Relaxed structures: NbMnP

Films of NbMnP with (010) faces were cut to different thicknesses. Each has the bulk's composition, and bare surfaces. Indices refer to the conventional cell of the ordered crystal (Pnma). The in-plane lattice was held at the bulk's, and all atoms relaxed.

The (010) surface of NbMnP (Pnma), 3.6 Å film, spin-polarized, relaxed in PBE (VASP):
12
Lattice="7.1495 0 0 0 6.1674 0 0 0 14.7877" pbc="T T F"
P 2.665 1.467 6.258
P 0.91 4.551 6.258
Mn 0.431 2.236 6.656
Mn 3.144 5.32 6.656
Nb 4.785 2.797 6.799
Nb 5.939 5.881 6.799
Nb 1.211 0.287 7.988
Nb 2.364 3.371 7.988
Mn 4.006 0.848 8.132
Mn 6.719 3.931 8.132
P 6.24 1.617 8.53
P 4.485 4.7 8.53

The (010) surface of NbMnP (Pnma), 5.4 Å film, spin-polarized, relaxed in PBE (VASP):
18
Lattice="7.1495 0 0 0 6.1674 0 0 0 16.5753" pbc="T T F"
P 2.657 1.496 6.419
Mn 0.401 2.277 6.427
P 0.918 4.58 6.419
Mn 3.174 5.361 6.427
Nb 4.82 2.801 6.677
Nb 5.904 5.884 6.677
Nb 1.298 0.186 8.288
Mn 3.96 0.857 8.288
P 6.268 1.593 8.288
Nb 2.277 3.27 8.288
Mn 6.764 3.941 8.288
P 4.456 4.676 8.288
Nb 4.82 2.801 9.899
Nb 5.904 5.884 9.899
Mn 0.401 2.277 10.149
Mn 3.174 5.361 10.149
P 2.657 1.496 10.157
P 0.918 4.58 10.157

The (010) surface of NbMnP (Pnma), 7.2 Å film, spin-polarized, relaxed in PBE (VASP):
24
Lattice="7.1495 0 0 0 6.1674 0 0 0 18.363" pbc="T T F"
P 2.712 1.477 6.433
Mn 0.404 2.238 6.389
P 0.863 4.56 6.433
Mn 3.171 5.322 6.389
Nb 4.851 2.907 6.716
Nb 5.873 5.991 6.716
Nb 1.281 0.181 8.262
Mn 4.071 0.861 8.257
P 6.313 1.671 8.347
Nb 2.294 3.265 8.262
Mn 6.653 3.944 8.257
P 4.411 4.755 8.347
P 2.738 1.412 10.016
P 0.836 4.496 10.016
Mn 0.497 2.223 10.106
Nb 4.856 2.903 10.101
Mn 3.078 5.307 10.106
Nb 5.869 5.986 10.101
Nb 1.276 0.177 11.647
Nb 2.299 3.26 11.647
P 6.287 1.607 11.93
P 4.437 4.691 11.93
Mn 3.979 0.845 11.974
Mn 6.745 3.929 11.974
